Relaxed structures: SrCrMn2F8

Films of SrCrMn2F8 with (100) faces were cut to different thicknesses. Each has the bulk's composition, and bare surfaces. Indices refer to the conventional cell of the ordered crystal (Cmmm). The in-plane lattice was held at the bulk's, and all atoms relaxed.

SrCrMn2F8 (Cmmm), spin-polarized, not the ground state, relaxed in r2SCAN:
{"group": "Cmmm", "cell": {"a": 7.01, "b": 7.389, "c": 6.769}, "sites": [["Cr", "2d", 0, 0, 0.5], ["F", "4i", 0, 0.3275, 0], ["F", "4j", 0, 0.317, 0.5], ["F", "8o", 0.1985, 0, 0.2852], ["Mn", "4l", 0, 0.5, 0.2632], ["Sr", "2a", 0, 0, 0]]}

SrCrMn2F8 (Cmmm), spin-polarized, not the ground state, relaxed in r2SCAN+rVV10:
{"group": "Cmmm", "cell": {"a": 6.974, "b": 7.34, "c": 6.759}, "sites": [["Cr", "2d", 0, 0, 0.5], ["F", "4i", 0, 0.3273, 0], ["F", "4j", 0, 0.316, 0.5], ["F", "8o", 0.1989, 0, 0.285], ["Mn", "4l", 0, 0.5, 0.2631], ["Sr", "2a", 0, 0, 0]]}

The (100) surface of SrCrMn2F8 (Cmmm), 3.5 Å film, spin-polarized, not the ground state, relaxed in r2SCAN:
12
Lattice="6.7698 0 0 0 7.3889 0 0 0 15.7768" pbc="T T F"
F 1.969 3.694 6.573
F 4.8 3.694 6.573
Mn 1.728 0 7.888
Mn 5.042 0 7.888
F 0 1.213 7.888
F 3.385 1.243 7.888
Sr 0 3.694 7.888
Cr 3.385 3.694 7.888
F 3.385 6.145 7.888
F 0 6.176 7.888
F 1.969 3.694 9.204
F 4.8 3.694 9.204

The (100) surface of SrCrMn2F8 (Cmmm), 3.5 Å film, spin-polarized, not the ground state, relaxed in PBEsol:
12
Lattice="6.7029 0 0 0 7.4045 0 0 0 15.7768" pbc="T T F"
F 1.962 3.702 6.582
F 4.741 3.702 6.582
Mn 1.708 0 7.888
Mn 4.995 0 7.888
F 0 1.22 7.888
F 3.351 1.263 7.888
Sr 0 3.702 7.888
Cr 3.351 3.702 7.888
F 3.351 6.142 7.888
F 0 6.184 7.888
F 1.962 3.702 9.195
F 4.741 3.702 9.195

The (100) surface of SrCrMn2F8 (Cmmm), 3.5 Å film, spin-polarized, not the ground state, relaxed in r2SCAN+rVV10:
12
Lattice="6.759 0 0 0 7.3394 0 0 0 15.7768" pbc="T T F"
F 1.969 3.67 6.575
F 4.79 3.67 6.575
Mn 1.725 0 7.888
Mn 5.034 0 7.888
F 0 1.209 7.888
F 3.38 1.25 7.888
Sr 0 3.67 7.888
Cr 3.38 3.67 7.888
F 0 6.13 7.888
F 3.38 6.089 7.888
F 1.969 3.67 9.202
F 4.79 3.67 9.202

The (100) surface of SrCrMn2F8 (Cmmm), 7.0 Å film, spin-polarized, not the ground state, relaxed in r2SCAN:
24
Lattice="6.7698 0 0 0 7.3889 0 0 0 19.2866" pbc="T T F"
F 2.001 3.694 6.377
F 4.769 3.694 6.377
Sr 0 3.694 7.498
Cr 3.385 3.694 7.709
F 3.385 1.261 7.877
F 3.385 6.128 7.877
F 0 1.257 7.954
F 0 6.132 7.954
Mn 1.743 0 8.136
Mn 5.027 0 8.136
F 1.883 3.694 9.109
F 4.887 3.694 9.109
F 1.883 0 10.178
F 4.887 0 10.178
Mn 1.743 3.694 11.15
Mn 5.027 3.694 11.15
F 0 2.437 11.333
F 0 4.952 11.333
F 3.385 2.434 11.41
F 3.385 4.955 11.41
Cr 3.385 0 11.578
Sr 0 0 11.788
F 2.001 0 12.909
F 4.769 0 12.909

The (100) surface of SrCrMn2F8 (Cmmm), 7.0 Å film, spin-polarized, not the ground state, relaxed in PBEsol:
24
Lattice="6.7029 0 0 0 7.4045 0 0 0 19.2866" pbc="T T F"
F 1.987 3.702 6.404
F 4.716 3.702 6.404
Sr 0 3.702 7.527
Cr 3.351 3.702 7.732
F 0 1.258 7.934
F 3.351 1.257 7.851
F 0 6.146 7.934
F 3.351 6.148 7.851
Mn 1.727 0 8.118
Mn 4.976 0 8.118
F 1.869 3.702 9.128
F 4.834 3.702 9.128
F 1.869 0 10.158
F 4.834 0 10.158
Mn 1.727 3.702 11.169
Mn 4.976 3.702 11.169
F 0 2.444 11.353
F 3.351 2.446 11.436
F 0 4.96 11.353
F 3.351 4.959 11.436
Cr 3.351 0 11.555
Sr 0 0 11.759
F 1.987 0 12.882
F 4.716 0 12.882

The (100) surface of SrCrMn2F8 (Cmmm), 7.0 Å film, spin-polarized, not the ground state, relaxed in r2SCAN+rVV10:
24
Lattice="6.759 0 0 0 7.3394 0 0 0 19.2866" pbc="T T F"
F 1.997 3.67 6.371
F 4.762 3.67 6.371
Sr 0 3.67 7.496
Cr 3.38 3.67 7.702
F 3.38 1.261 7.899
F 3.38 6.079 7.899
F 0 1.253 7.981
F 0 6.086 7.981
Mn 1.74 0 8.155
Mn 5.019 0 8.155
F 1.88 3.67 9.097
F 4.879 3.67 9.097
F 1.88 0 10.189
F 4.879 0 10.189
Mn 1.74 3.67 11.132
Mn 5.019 3.67 11.132
F 0 2.417 11.306
F 0 4.923 11.306
F 3.38 2.409 11.387
F 3.38 4.93 11.387
Cr 3.38 0 11.585
Sr 0 0 11.79
F 1.997 0 12.916
F 4.762 0 12.916

The (100) surface of SrCrMn2F8 (Cmmm), 10.5 Å film, spin-polarized, not the ground state, relaxed in r2SCAN:
36
Lattice="6.7698 0 0 0 7.3889 0 0 0 22.7964" pbc="T T F"
F 1.992 3.694 6.579
F 4.778 3.694 6.579
F 3.385 1.255 7.713
Sr 0 3.694 7.73
F 3.385 6.134 7.713
Mn 1.757 0 7.934
Mn 5.013 0 7.934
F 0 1.237 7.909
Cr 3.385 3.694 7.91
F 0 6.152 7.909
F 1.893 3.694 9.297
F 4.877 3.694 9.297
F 1.939 0 9.998
F 4.831 0 9.998
Sr 0 0 11.398
Cr 3.385 0 11.398
F 3.385 2.322 11.398
F 0 2.397 11.398
Mn 1.769 3.694 11.398
Mn 5.001 3.694 11.398
F 0 4.992 11.398
F 3.385 5.067 11.398
F 1.939 0 12.798
F 4.831 0 12.798
F 1.893 3.694 13.5
F 4.877 3.694 13.5
Mn 1.757 0 14.862
Mn 5.013 0 14.862
F 0 1.237 14.887
Cr 3.385 3.694 14.886
F 0 6.152 14.887
F 3.385 1.255 15.083
Sr 0 3.694 15.066
F 3.385 6.134 15.083
F 1.992 3.694 16.217
F 4.778 3.694 16.217

The (100) surface of SrCrMn2F8 (Cmmm), 10.5 Å film, spin-polarized, not the ground state, relaxed in r2SCAN+rVV10:
36
Lattice="6.759 0 0 0 7.3394 0 0 0 22.7964" pbc="T T F"
F 1.987 3.67 6.593
F 4.772 3.67 6.593
F 3.38 1.256 7.734
Sr 0 3.67 7.749
F 3.38 6.083 7.734
Mn 1.754 0 7.948
Mn 5.005 0 7.948
F 0 1.232 7.942
Cr 3.38 3.67 7.922
F 0 6.107 7.942
F 1.891 3.67 9.306
F 4.868 3.67 9.306
F 1.935 0 10.003
F 4.824 0 10.003
Sr 0 0 11.398
Cr 3.38 0 11.398
F 3.38 2.301 11.398
F 0 2.382 11.398
Mn 1.765 3.67 11.398
Mn 4.994 3.67 11.398
F 0 4.957 11.398
F 3.38 5.038 11.398
F 1.935 0 12.793
F 4.824 0 12.793
F 1.891 3.67 13.491
F 4.868 3.67 13.491
Mn 1.754 0 14.848
Mn 5.005 0 14.848
F 0 1.232 14.854
Cr 3.38 3.67 14.874
F 0 6.107 14.854
Sr 0 3.67 15.047
F 3.38 1.256 15.063
F 3.38 6.083 15.063
F 1.987 3.67 16.204
F 4.772 3.67 16.204
